Relaxed structures: Al2SiO5

In Al2SiO5, one Si atom in 8 (site 2 of 2) was replaced by Li or Cu. All runs used one cell of 64 atoms, in which the atoms and the lattice relaxed.

Al2SiO5 (P-1), relaxed in r2SCAN+D4:
{"group": "P-1", "cell": {"a": 5.557, "b": 7.107, "c": 7.832, "alpha": 105.99, "beta": 90.01, "gamma": 101.11}, "sites": [["Al", "2i", 0.042, 0.6753, 0.296], ["Al", "2i", 0.1405, 0.0995, 0.3865], ["Al", "2i", 0.3358, 0.8886, 0.0831], ["Al", "2i", 0.4504, 0.2972, 0.6988], ["O", "2i", 0.0348, 0.7083, 0.0534], ["O", "2i", 0.0705, 0.7171, 0.5544], ["O", "2i", 0.1394, 0.121, 0.631], ["O", "2i", 0.1663, 0.1081, 0.1522], ["O", "2i", 0.2557, 0.4991, 0.7256], ["O", "2i", 0.2559, 0.5016, 0.2316], ["O", "2i", 0.3197, 0.878, 0.3157], ["O", "2i", 0.3709, 0.8911, 0.8531], ["O", "2i", 0.4359, 0.2839, 0.9357], ["O", "2i", 0.4544, 0.2757, 0.4546], ["Si", "2i", 0.2064, 0.2964, 0.0651], ["Si", "2i", 0.3106, 0.7087, 0.6683]]}
